HfZr4PtS12 (C2/m)

This crystal was modelled from ZrS2 (P-3m1) by replacing 33.3% of the Zr by Pt in an ordered pattern, then replacing 50% of the Pt by Hf in an ordered pattern.

r2SCAN+D3(BJ): meta-GGA DFT (VASP), gave the structure
HSE06+D3(BJ): hybrid DFT (VASP), at the r2SCAN+D3(BJ) geometry

Computing times, on virtual CPUs of a shared Intel Xeon server
Method | k-points | One run
r2SCAN+D3(BJ) (VASP) | 4×4×4 | not given
r2SCAN+D3(BJ) (GPAW) | 4×4×4 | 19 min on 8 CPUs
MVS (VASP) | 4×4×4 | not given
GLLB-SC (GPAW) | 4×4×4 | 6.1 min on 4 CPUs
HSE06+D3(BJ) (VASP) | 2×2×2 | not given
HSE12 (VASP) | 2×2×2 | not given
One run is the wall time to compute the 18-atom cell from scratch, at fixed geometry with those k-points, plus any analysis of its bands, orbitals and charges, which differs between methods.

Spin-orbit coupling is left out of the properties listed below, though the crystal holds Pt. The formation energy's elemental references include the S8 molecule.

data_HfZr4PtS12
_symmetry_space_group_name_H-M 'C2/m'
_symmetry_Int_Tables_number 12
_cell_length_a 13.303
_cell_length_b 10.827
_cell_length_c 6.263
_cell_angle_alpha 90
_cell_angle_beta 117.94
_cell_angle_gamma 90
loop_
_atom_site_label
_atom_site_fract_x
_atom_site_fract_y
_atom_site_fract_z
S1 0.123 0 0.7907
S2 0.6216 0 0.3065
S3 0.3784 0.1563 0.2192
S4 0.1232 0.1664 0.287
Hf1 0 0 0
Pt1 0 0.5 0.5
Zr1 0 0.3358 0
Zr2 0 0.1698 0.5

At 0 K, the machine-learned potential PET-OMat-S+D3(BJ) finds no imaginary vibration in a supercell of 36 atoms. Its r2SCAN+D3(BJ) energy of mixing from Zr2PtS6 and HfZr2S6 in the P-31m structure is +5 meV/atom.

Band gap (eV): r2SCAN+D3(BJ) gives 1.21, HSE06+D3(BJ) gives 1.73
Formation energy (eV/atom): r2SCAN+D3(BJ) gives −1.592
Volume per atom (Å³): r2SCAN+D3(BJ) gives 22.14
Harmonic-mean electron mass (m_e): r2SCAN+D3(BJ) gives 0.739

In r2SCAN+D3(BJ) the gap is indirect; the valence edge is mainly S p; the conduction edge is mainly Zr d and Pt d. The tight-binding model GFN1-xTB has no result, as it relaxes the crystal to another structure.